Crystal record: Cd4SbAsCl2 (I-4)

This crystal was modelled from Cd2AsI (I-42d) by replacing 50% of the As by Sb in an ordered pattern, then replacing I by Cl.

How was it computed?
Structure relaxed by HSE06 in our DFT code. Also run on that structure: r2SCAN+SOC (our DFT code). Relaxed separately: r2SCAN (our DFT code).

Computing times, on virtual CPUs of a shared Intel Xeon server
Method | k-points | One run
HSE06 (our DFT code) | 3×3×3 | 2.1 min on 2 CPUs
r2SCAN (our DFT code) | 5×5×5 | 3.4 min on 1 CPU
v2-sregTM (VASP) | 5×5×5 | not given
r2SCAN+SOC (our DFT code) | 5×5×5 | 4.5 min on 2 CPUs
r2SCAN0 (VASP) | 3×3×3 | not given
One run is the wall time to compute the 8-atom cell from scratch, at fixed geometry with those k-points, plus any analysis of its bands, orbitals and charges, which differs between methods. Semilocal runs correct the energies, forces and stresses of HSE06 (our DFT code) for a coarse k-mesh, and a single run's time leaves them out.

The HSE06 k-mesh is coarse, which can put its gap about 0.05 eV off.

Where are the atoms?
{"space_group": "I-4 (No. 82)", "abc_angstrom": [6.179, 6.179, 13.299], "angles": [90, 90, 90], "sites": [["Sb", "2c", 0, 0.5, 0.25], ["As", "2a", 0, 0, 0], ["Cd", "8g", 0.2616, 0.2796, 0.3791], ["Cl", "2d", 0.5, 0, 0.25], ["Cl", "2b", 0, 0, 0.5]]}

Cd has 1 As at 2.57, 2 Cl at 2.85 to 2.86 and 1 Sb at 2.72 Å.

What is known of its stability?
At 0 K, HSE06 finds no imaginary vibration at the zone centre, though the machine-learned potential PET-OMat-S finds almost no stiffness against one strain.

What does the calculation predict?
Property | Method and value
Band gap (eV) | HSE06 gives 1.21, r2SCAN gives 0.82, r2SCAN+SOC gives 0.78
Formation energy (eV/atom) | HSE06 gives −0.514, r2SCAN gives −0.541
Volume per atom (Å³) | HSE06 gives 31.74, r2SCAN gives 31.11
Harmonic-mean electron mass (m_e) | r2SCAN gives 0.117
Highest TO phonon at Γ (cm⁻¹) | HSE06 gives 232, r2SCAN gives 231

In HSE06 the gap is indirect. r2SCAN0 typically makes a semiconductor's gap 0.7 eV too wide. The hybrid r2SCAN0 in the program VASP disagrees on the band gap, giving 2.01 eV. LDA in the program GPAW disagrees on the band gap, giving 0.27 eV.